La2NiZn (R3m)

La2NiZn was derived from La2NiGa (R3m) by replacing Ga by Zn.

The geometry is from r2SCAN (500 eV cutoff) under symmetry constraints. Values from the hybrid HSE06 follow a separate relaxation.

Computing times, on virtual CPUs of a shared AMD EPYC server
Method | k-points | One run
r2SCAN | 10×10×10 | 73 s on 1 CPU
r2SCAN+SOC | 10×10×10 | 1.9 min on 2 CPUs
HSE06 | 8×8×8 | 65 s on 6 CPUs
One run is the wall time to compute the 4-atom cell from scratch, at fixed geometry with those k-points, plus any analysis of its bands, orbitals and charges, which differs between methods.

The properties listed below are for a state with no moment on Ni. The plasma energy is the unscreened one, from the bands' slopes on the Fermi surface, which was sampled on a fine grid of its own, and not on the k-mesh. It is not the plasmon's energy, which is shifted by transitions between bands. Among metals that have been measured, Drude fits to optical data mostly come within 10% of such values for simple and noble metals. They are up to about 40% lower for transition metals and their compounds, and lower still for strongly correlated ones. The mean over directions is a root mean square, and can be far from the value in any one direction: here the values in the basal plane and along c differ by a factor of up to 1.6. The product ρλ of resistivity and mean free path follows from the Fermi surface alone, which was sampled on a fine grid of its own, and not on the k-mesh. It assumes one mean free path λ for all electrons, and gives neither ρ nor λ by itself. The smaller it is, the less resistivity a thin film's or wire's surfaces add. As a guide to real films it is rough: among metals that have been measured, fits to resistivity against thickness match it for some, and are larger for most, at times tenfold. The mean over directions is a harmonic one, and can be far from the value in any one direction: here the values in the basal plane and along c differ by a factor of up to 1.7. HSE06 tends to make a metal's bands too wide and its moments too large, so a GGA is often nearer to measurement.

Property | r2SCAN | HSE06
Formation energy (eV/atom) | −0.248 | −0.242
Volume per atom (Å³) | 25.77 | 27.86
Drude plasma energy (mean over directions), in eV | 2.74 | n/a
Resistivity times mean free path, ρλ (mean over directions), in 10⁻¹⁶ Ω m² | 19.6 | n/a

It has no band gap in r2SCAN, and the states at the Fermi level are mainly La d. It has none in HSE06 either. PBEsol in a DFT program disagrees on the volume per atom, giving 23.51 Å³. The hybrid HISS+SOC in a DFT program has no result, as it relaxes the parent to another structure.

At 0 K, PBEsol in a DFT program finds an imaginary vibration in a supercell of 256 atoms, which may only come from too few k-points.

The crystal is trigonal (R3m). Its primitive cell in POSCAR format:
La2NiZn
1.0
2.1855 3.7854 0
-2.1855 3.7854 0
0 -2.5236 6.2288
Ni Zn La
1 1 2
Direct
0.5756 0.5756 0.7268
0.2377 0.2377 0.7132
0.9963 0.9963 0.9889
0.8146 0.8146 0.4437